Relaxed structures: SnBrI

Biaxial strain was applied to SnBrI in the (001) plane. Positive strain is tensile. The atoms and the rest of the lattice relaxed, so that the only stress is the imposed one.

SnBrI (Pnma), relaxed in r2SCAN+rVV10:
{"group": "Pnma", "cell": {"a": 8.861, "b": 4.368, "c": 10.613}, "sites": [["Br", "4c", 0.156, 0.75, 0.0521], ["I", "4c", 0.0052, 0.25, 0.3288], ["Sn", "4c", 0.1287, 0.25, 0.8412]]}

SnBrI (Pnma), +0.5% biaxial strain in the (001) plane, relaxed in r2SCAN+rVV10:
{"group": "Pnma", "cell": {"a": 8.907, "b": 4.39, "c": 10.563}, "sites": [["Br", "4c", 0.1553, 0.75, 0.0522], ["I", "4c", 0.0043, 0.25, 0.3294], ["Sn", "4c", 0.1279, 0.25, 0.8407]]}

SnBrI (Pnma), +0.5% biaxial strain in the (001) plane, relaxed in rVV10:
{"group": "Pnma", "cell": {"a": 8.907, "b": 4.446, "c": 10.564}, "sites": [["Br", "4c", 0.1581, 0.75, 0.0529], ["I", "4c", 0.0041, 0.25, 0.3328], ["Sn", "4c", 0.1375, 0.25, 0.8401]]}

SnBrI (Pnma), +1% biaxial strain in the (001) plane, relaxed in r2SCAN+rVV10:
{"group": "Pnma", "cell": {"a": 8.951, "b": 4.412, "c": 10.517}, "sites": [["Br", "4c", 0.1546, 0.75, 0.0523], ["I", "4c", 0.0034, 0.25, 0.3299], ["Sn", "4c", 0.1273, 0.25, 0.8402]]}

SnBrI (Pnma), +1% biaxial strain in the (001) plane, relaxed in rVV10:
{"group": "Pnma", "cell": {"a": 8.952, "b": 4.468, "c": 10.509}, "sites": [["Br", "4c", 0.1574, 0.75, 0.0531], ["I", "4c", 0.0031, 0.25, 0.3336], ["Sn", "4c", 0.1367, 0.25, 0.8394]]}

SnBrI (Pnma), +1.5% biaxial strain in the (001) plane, relaxed in r2SCAN+rVV10:
{"group": "Pnma", "cell": {"a": 8.995, "b": 4.433, "c": 10.472}, "sites": [["Br", "4c", 0.1539, 0.75, 0.0525], ["I", "4c", 0.0025, 0.25, 0.3304], ["Sn", "4c", 0.1265, 0.25, 0.8399]]}

SnBrI (Pnma), +1.5% biaxial strain in the (001) plane, relaxed in rVV10:
{"group": "Pnma", "cell": {"a": 8.996, "b": 4.49, "c": 10.457}, "sites": [["Br", "4c", 0.1568, 0.75, 0.0533], ["I", "4c", 0.0022, 0.25, 0.3342], ["Sn", "4c", 0.1358, 0.25, 0.8389]]}

SnBrI (Pnma), +1.5% biaxial strain in the (001) plane, other dimensions held, relaxed in r2SCAN+rVV10:
{"group": "Pnma", "cell": {"a": 8.995, "b": 4.433, "c": 10.611}, "sites": [["Br", "4c", 0.1548, 0.75, 0.0514], ["I", "4c", 0.0043, 0.25, 0.3282], ["Sn", "4c", 0.1238, 0.25, 0.8406]]}

SnBrI (Pnma), +1.5% biaxial strain in the (001) plane, other dimensions held, relaxed in rVV10:
{"group": "Pnma", "cell": {"a": 8.996, "b": 4.49, "c": 10.621}, "sites": [["Br", "4c", 0.1581, 0.75, 0.0519], ["I", "4c", 0.0044, 0.25, 0.332], ["Sn", "4c", 0.1321, 0.25, 0.8398]]}
